Tetragonal PtZrP2 from first principles

PtZrP2 was modelled from NiZrP2 (P4/nmm) by replacing Ni by Pt.

We optimised the atoms and lattice with plane-wave PBE in our DFT code, keeping the symmetry. For comparison we relaxed it with the machine-learned potential SevenNet-0 and PBEsol (VASP).

Computing times, on virtual CPUs of a shared Intel Xeon (Granite Rapids) server
Method | k-points | One run
PBE (our DFT code) | 10×10×4 | 46 s on 1 CPU
PBEsol (VASP) | 10×10×4 | not given
r2SCAN (our DFT code) | 10×10×4 | 74 s on 1 CPU
SevenNet-0 | n/a | under 1 s on 1 CPU
One run is the wall time to compute the 8-atom cell from scratch, at fixed geometry with those k-points, plus any analysis of its bands, orbitals and charges, which differs between methods.

A machine-learned potential finds that this structure, once disturbed, distorts and gains at least 91 meV per atom. The density of states is a broadened average over interpolated bands, and can be 20% or more from the value at the Fermi level itself. The formation energy's elemental references include orthorhombic P.

{"space_group": "P4/nmm (No. 129, origin choice 1)", "abc_angstrom": [3.765, 3.765, 9.183], "angles": [90, 90, 90], "sites": [["P", "2a", 0, 0, 0], ["P", "2c", 0, 0.5, 0.3113], ["Pt", "2b", 0, 0, 0.5], ["Zr", "2c", 0.5, 0, 0.2202]]}

At 0 K, PBE finds it unstable, with imaginary vibration at the zone centre (down to 94i cm⁻¹).

Property | Method and value
Formation energy (eV/atom) | PBE gives −0.778, SevenNet-0 gives −0.805, PBEsol gives −0.855
Volume per atom (Å³) | PBE gives 16.27, SevenNet-0 gives 16.50, PBEsol gives 15.73
Density of states at E_F (states/eV per atom) | PBE gives 0.49, PBEsol gives 0.47
Highest phonon at Γ (cm⁻¹) | PBE gives 328, SevenNet-0 gives 270

It has no band gap in PBE, and the states at the Fermi level are mainly P p and Pt d.